Relaxed structures: CoNiCu2

One point defect at a time was put into CoNiCu2: Co vacancy; Ni vacancy; Cu vacancy (next to 3 Co and 9 Cu). The perfect cell has 36 atoms. Its lattice was held, and the atoms relaxed.

CoNiCu2 (P3m1), spin-polarized, relaxed in r2SCAN:
{"group": "P3m1", "cell": {"a": 2.486, "c": 8.277}, "sites": [["Co", "1a", 0, 0, 0.5054], ["Cu", "1a", 0, 0, 0.9975], ["Cu", "1c", "2/3", "1/3", 0.2504], ["Ni", "1b", "1/3", "2/3", 0.7468]]}

A neutral Co vacancy in CoNiCu2 (P3m1), 36-atom cell, spin-polarized, relaxed in r2SCAN:
{"group": "R3m", "cell": {"a": 7.457, "c": 24.83}, "sites": [["Co", "3a", 0, 0, 0.164], ["Co", "3a", 0, 0, 0.4981], ["Co", "18c", 0.0029, 0.3359, 0.498], ["Cu", "3a", 0, 0, 0.0003], ["Cu", "3a", 0, 0, 0.3345], ["Cu", "3a", 0, 0, 0.6682], ["Cu", "9b", 0.1101, 0.5551, 0.2499], ["Cu", "9b", 0.1104, 0.2208, 0.9154], ["Cu", "9b", 0.1111, 0.2222, 0.2495], ["Cu", "18c", 0.0003, 0.3334, 0.3343], ["Ni", "9b", 0.2191, 0.1095, 0.7527], ["Ni", "9b", 0.2217, 0.4434, 0.751], ["Ni", "9b", 0.2217, 0.4435, 0.0848]]}

A neutral Co vacancy in CoNiCu2 (P3m1), 36-atom cell, spin-polarized, relaxed in PBEsol:
{"group": "R3m", "cell": {"a": 7.428, "c": 24.514}, "sites": [["Co", "3a", 0, 0, 0.5023], ["Co", "3a", 0, 0, 0.8355], ["Co", "18c", 0.0003, 0.3356, 0.1688], ["Cu", "3a", 0, 0, 0.3314], ["Cu", "3a", 0, 0, 0.6656], ["Cu", "3a", 0, 0, 0.9996], ["Cu", "9b", 0.2204, 0.1102, 0.0856], ["Cu", "9b", 0.2218, 0.4437, 0.084], ["Cu", "9b", 0.2221, 0.111, 0.7505], ["Cu", "18c", 0, 0.333, 0.3322], ["Ni", "9b", 0.1092, 0.2184, 0.2464], ["Ni", "9b", 0.1097, 0.5549, 0.5817], ["Ni", "9b", 0.1111, 0.2222, 0.5819]]}

A neutral Ni vacancy in CoNiCu2 (P3m1), 36-atom cell, spin-polarized, relaxed in r2SCAN:
{"group": "R3m", "cell": {"a": 7.457, "c": 24.83}, "sites": [["Co", "9b", 0.1102, 0.2205, 0.7189], ["Co", "9b", 0.1103, 0.5552, 0.7201], ["Co", "9b", 0.1104, 0.5552, 0.0535], ["Cu", "9b", 0.1102, 0.5551, 0.8898], ["Cu", "9b", 0.1103, 0.2205, 0.5578], ["Cu", "9b", 0.1108, 0.5554, 0.5566], ["Cu", "9b", 0.2216, 0.1108, 0.4725], ["Cu", "9b", 0.222, 0.111, 0.8051], ["Cu", "9b", 0.2221, 0.4442, 0.805], ["Ni", "3a", 0, 0, 0.3063], ["Ni", "3a", 0, 0, 0.9733], ["Ni", "18c", 0.0017, 0.335, 0.307]]}

A neutral Ni vacancy in CoNiCu2 (P3m1), 36-atom cell, spin-polarized, relaxed in PBEsol:
{"group": "R3m", "cell": {"a": 7.428, "c": 24.514}, "sites": [["Co", "9b", 0.2174, 0.1087, 0.9478], ["Co", "9b", 0.2217, 0.4434, 0.2802], ["Co", "9b", 0.2219, 0.4438, 0.9466], ["Cu", "9b", 0.1105, 0.5553, 0.1958], ["Cu", "9b", 0.1108, 0.2217, 0.1946], ["Cu", "9b", 0.111, 0.5555, 0.5284], ["Cu", "9b", 0.2203, 0.1102, 0.1085], ["Cu", "9b", 0.2219, 0.4438, 0.1102], ["Cu", "9b", 0.2221, 0.4441, 0.4432], ["Ni", "3a", 0, 0, 0.3596], ["Ni", "3a", 0, 0, 0.6927], ["Ni", "18c", 0.0004, 0.3317, 0.0259]]}

A neutral Cu vacancy (next to 3 Co and 9 Cu) in CoNiCu2 (P3m1), 36-atom cell, spin-polarized, relaxed in r2SCAN:
{"group": "R3m", "cell": {"a": 7.457, "c": 24.83}, "sites": [["Co", "9b", 0.2211, 0.1106, 0.9432], ["Co", "9b", 0.2217, 0.4434, 0.2763], ["Co", "9b", 0.2219, 0.4437, 0.9429], ["Cu", "3a", 0, 0, 0.3612], ["Cu", "3a", 0, 0, 0.6942], ["Cu", "9b", 0.2206, 0.1103, 0.1112], ["Cu", "9b", 0.2218, 0.4436, 0.112], ["Cu", "9b", 0.222, 0.444, 0.4449], ["Cu", "18c", 0.0001, 0.3286, 0.0277], ["Ni", "9b", 0.1109, 0.2218, 0.1953], ["Ni", "9b", 0.1109, 0.5554, 0.1958], ["Ni", "9b", 0.1111, 0.2221, 0.8622]]}

A neutral Cu vacancy (next to 3 Co and 9 Cu) in CoNiCu2 (P3m1), 36-atom cell, spin-polarized, relaxed in PBEsol:
{"group": "R3m", "cell": {"a": 7.428, "c": 24.514}, "sites": [["Co", "9b", 0.1099, 0.2199, 0.0571], ["Co", "9b", 0.11, 0.555, 0.3907], ["Co", "9b", 0.1101, 0.555, 0.0572], ["Cu", "3a", 0, 0, 0.3064], ["Cu", "3a", 0, 0, 0.6394], ["Cu", "9b", 0.1103, 0.2206, 0.8887], ["Cu", "9b", 0.1104, 0.5552, 0.2211], ["Cu", "9b", 0.1107, 0.5553, 0.8883], ["Cu", "18c", 0.0048, 0.3379, 0.6395], ["Ni", "9b", 0.2218, 0.1109, 0.8041], ["Ni", "9b", 0.222, 0.111, 0.1373], ["Ni", "9b", 0.222, 0.4441, 0.1368]]}
